Na2HgTe (Fm-3m)

Na2HgTe was modelled from K2HgTe (Fm-3m) by replacing K by Na.

We optimised the atoms and lattice with plane-wave HSE06 in VASP, keeping the symmetry. We then ran MS2 (GPAW) on the result. For comparison we relaxed it with r2SCAN (VASP) and the machine-learned potential PET-OMat-S.

Computing times, on virtual CPUs of a shared AMD EPYC server
Method | k-points | One run
HSE06 (VASP) | 4×4×4 | not given
r2SCAN (VASP) | 6×6×6 | not given
MS2 (GPAW) | 6×6×6 | 84 s on 2 CPUs
rMS-RPBEl (VASP) | 6×6×6 | not given
PET-OMat-S | n/a | under 1 s on 1 CPU
One run is the wall time to compute the 4-atom cell from scratch, at fixed geometry with those k-points, plus any analysis of its bands, orbitals and charges, which differs between methods. Semilocal runs correct the energies, forces and stresses of HSE06 (VASP) for a coarse k-mesh, and a single run's time leaves them out.

Spin-orbit coupling is left out of the properties listed below, though the crystal holds Hg and Te.

The crystal is cubic (Fm-3m). Its primitive cell in fractional coordinates:
a, b, c = 5.404, 5.404, 5.404 Å; α, β, γ = 60°, 60°, 60°
Na 0.25 0.25 0.25
Na 0.75 0.75 0.75
Te 0.5 0.5 0.5
Hg 0 0 0

Band gap (eV): HSE06 gives 1.20, r2SCAN gives 1.18, MS2 gives 0.85
Formation energy (eV/atom): HSE06 gives −0.724, r2SCAN gives −0.785, PET-OMat-S gives −0.670
Volume per atom (Å³): HSE06 gives 27.90, r2SCAN gives 27.43, PET-OMat-S gives 28.23
Bulk modulus (GPa): PET-OMat-S gives 21
Harmonic-mean electron mass (m_e): r2SCAN gives 0.226
Harmonic-mean hole mass (m_e): r2SCAN gives 0.28
Shear modulus (GPa): PET-OMat-S gives 12
Debye temperature from elasticity (K): PET-OMat-S gives 157
Highest TO phonon at Γ (cm⁻¹): PET-OMat-S gives 132

In HSE06 the gap is direct; the valence edge is mainly Te p and Hg s; the conduction edge is mainly Hg p, Na s and Te s. LDA in the program Quantum ESPRESSO disagrees on the volume per atom, giving 24.85 Å³.

At 0 K, PBEsol in the program VASP finds no imaginary vibration at the zone centre.